Relaxed structures: V2PdAgS4

One point defect at a time was put into V2PdAgS4: Pd-on-S antisite (next to 1 Ag and 3 V); V-on-Ag antisite; Pd-on-Ag antisite. The perfect cell has 32 atoms. Its lattice was held, and the atoms relaxed.

A neutral Pd-on-S antisite (next to 1 Ag and 3 V) in V2PdAgS4 (P-3m1), 32-atom cell, relaxed in r2SCAN:
{"group": "P3m1", "cell": {"a": 6.338, "c": 15.176}, "sites": [["Ag", "1a", 0, 0, 0.9907], ["Ag", "3d", 0.501, 0.0021, 0.9997], ["Pd", "1a", 0, 0, 0.1576], ["Pd", "1a", 0, 0, 0.4958], ["Pd", "3d", 0.502, 0.004, 0.5018], ["S", "1a", 0, 0, 0.3427], ["S", "1a", 0, 0, 0.6479], ["S", "1a", 0, 0, 0.8354], ["S", "3d", 0.0013, 0.5007, 0.6513], ["S", "3d", 0.5006, 0.0013, 0.8409], ["S", "3d", 0.5009, 0.0018, 0.1587], ["S", "3d", 0.5012, 0.0025, 0.3539], ["V", "1b", "1/3", "2/3", 0.7471], ["V", "1c", "2/3", "1/3", 0.2537], ["V", "3d", 0.1792, 0.3584, 0.2584], ["V", "3d", 0.3345, 0.1673, 0.7451]]}

A neutral Pd-on-S antisite (next to 1 Ag and 3 V) in V2PdAgS4 (P-3m1), 32-atom cell, relaxed in PBEsol:
{"group": "P3m1", "cell": {"a": 6.208, "c": 15.11}, "sites": [["Ag", "1a", 0, 0, 0.9885], ["Ag", "3d", 0.5011, 0.0022, 0.0001], ["Pd", "1a", 0, 0, 0.1541], ["Pd", "1a", 0, 0, 0.4967], ["Pd", "3d", 0.501, 0.002, 0.5018], ["S", "1a", 0, 0, 0.345], ["S", "1a", 0, 0, 0.6477], ["S", "1a", 0, 0, 0.8356], ["S", "3d", 0.0019, 0.501, 0.6504], ["S", "3d", 0.5008, 0.0015, 0.8421], ["S", "3d", 0.5009, 0.0017, 0.3546], ["S", "3d", 0.501, 0.0019, 0.158], ["V", "1b", "1/3", "2/3", 0.7475], ["V", "1c", "2/3", "1/3", 0.254], ["V", "3d", 0.1775, 0.355, 0.2583], ["V", "3d", 0.3358, 0.1679, 0.7452]]}

A neutral V-on-Ag antisite in V2PdAgS4 (P-3m1), 32-atom cell, spin-polarized, relaxed in r2SCAN (doubtful):
{"group": "P-3m1", "cell": {"a": 6.338, "c": 15.176}, "sites": [["Ag", "3e", 0, 0.5, 0], ["Pd", "1b", 0, 0, 0.5], ["Pd", "3f", 0, 0.5, 0.5], ["S", "2c", 0, 0, 0.1575], ["S", "2c", 0, 0, 0.3495], ["S", "6i", 0.0002, 0.5001, 0.1586], ["S", "6i", 0.0007, 0.5004, 0.3494], ["V", "1a", 0, 0, 0], ["V", "2d", "1/3", "2/3", 0.7464], ["V", "6i", 0.1665, 0.333, 0.2539]]}

A neutral V-on-Ag antisite in V2PdAgS4 (P-3m1), 32-atom cell, spin-polarized, relaxed in PBEsol:
{"group": "P-3m1", "cell": {"a": 6.208, "c": 15.11}, "sites": [["Ag", "3e", 0, 0.5, 0], ["Pd", "1b", 0, 0, 0.5], ["Pd", "3f", 0, 0.5, 0.5], ["S", "2c", 0, 0, 0.1557], ["S", "2c", 0, 0, 0.3502], ["S", "6i", 0.0003, 0.5002, 0.3502], ["S", "6i", 0.0005, 0.5002, 0.8423], ["V", "1a", 0, 0, 0], ["V", "2d", "1/3", "2/3", 0.7467], ["V", "6i", 0.1666, 0.3331, 0.2536]]}

A neutral Pd-on-Ag antisite in V2PdAgS4 (P-3m1), 32-atom cell, relaxed in r2SCAN:
{"group": "P-3m1", "cell": {"a": 6.338, "c": 15.176}, "sites": [["Ag", "3e", 0, 0.5, 0], ["Pd", "1a", 0, 0, 0], ["Pd", "1b", 0, 0, 0.5], ["Pd", "3f", 0, 0.5, 0.5], ["S", "2c", 0, 0, 0.1536], ["S", "2c", 0, 0, 0.3497], ["S", "6i", 0.0003, 0.5001, 0.1593], ["S", "6i", 0.0009, 0.5004, 0.349], ["V", "2d", "1/3", "2/3", 0.7458], ["V", "6i", 0.1636, 0.3272, 0.2534]]}

A neutral Pd-on-Ag antisite in V2PdAgS4 (P-3m1), 32-atom cell, relaxed in PBEsol:
{"group": "P-3m1", "cell": {"a": 6.208, "c": 15.11}, "sites": [["Ag", "3e", 0, 0.5, 0], ["Pd", "1a", 0, 0, 0], ["Pd", "1b", 0, 0, 0.5], ["Pd", "3f", 0, 0.5, 0.5], ["S", "2c", 0, 0, 0.1529], ["S", "2c", 0, 0, 0.3503], ["S", "6i", 0.0002, 0.5001, 0.1579], ["S", "6i", 0.0007, 0.5004, 0.3498], ["V", "2d", "1/3", "2/3", 0.7463], ["V", "6i", 0.1645, 0.3291, 0.2532]]}
